Relaxed structures: USbS

In USbS, every S atom was replaced by Se or Te. Each began in the structure of USbS, and the atoms and the lattice relaxed within its symmetry.

USbS (P4/nmm), spin-polarized, relaxed in LDA:
{"group": "P4/nmm", "origin": 2, "cell": {"a": 3.967, "c": 8.157}, "sites": [["S", "2c", 0.25, 0.25, 0.3618], ["Sb", "2a", 0.25, 0.75, 0], ["U", "2c", 0.25, 0.25, 0.6884]]}

USbS (P4/nmm), spin-polarized, relaxed in HSE06:
{"group": "P4/nmm", "origin": 2, "cell": {"a": 4.115, "c": 8.773}, "sites": [["S", "2c", 0.25, 0.25, 0.3719], ["Sb", "2a", 0.25, 0.75, 0], ["U", "2c", 0.25, 0.25, 0.6972]]}

USbSe (P4/nmm), spin-polarized, relaxed in PBEsol:
{"group": "P4/nmm", "origin": 2, "cell": {"a": 4.098, "c": 8.44}, "sites": [["Sb", "2a", 0.25, 0.75, 0], ["Se", "2c", 0.25, 0.25, 0.3619], ["U", "2c", 0.25, 0.25, 0.7025]]}

USbSe (P4/nmm), spin-polarized, relaxed in r2SCAN:
{"group": "P4/nmm", "origin": 2, "cell": {"a": 4.211, "c": 8.931}, "sites": [["Sb", "2a", 0.25, 0.75, 0], ["Se", "2c", 0.25, 0.25, 0.3714], ["U", "2c", 0.25, 0.25, 0.7092]]}

USbSe (P4/nmm), spin-polarized, relaxed in HSE06:
{"group": "P4/nmm", "origin": 2, "cell": {"a": 4.195, "c": 8.994}, "sites": [["Sb", "2a", 0.25, 0.75, 0], ["Se", "2c", 0.25, 0.25, 0.3714], ["U", "2c", 0.25, 0.25, 0.7083]]}

USbTe (P4/nmm), spin-polarized, relaxed in r2SCAN:
{"group": "P4/nmm", "origin": 2, "cell": {"a": 4.347, "c": 9.336}, "sites": [["Sb", "2a", 0.25, 0.75, 0], ["Te", "2c", 0.25, 0.25, 0.3726], ["U", "2c", 0.25, 0.25, 0.7294]]}

USbTe (P4/nmm), spin-polarized, relaxed in HSE06:
{"group": "P4/nmm", "origin": 2, "cell": {"a": 4.325, "c": 9.366}, "sites": [["Sb", "2a", 0.25, 0.75, 0], ["Te", "2c", 0.25, 0.25, 0.3743], ["U", "2c", 0.25, 0.25, 0.729]]}
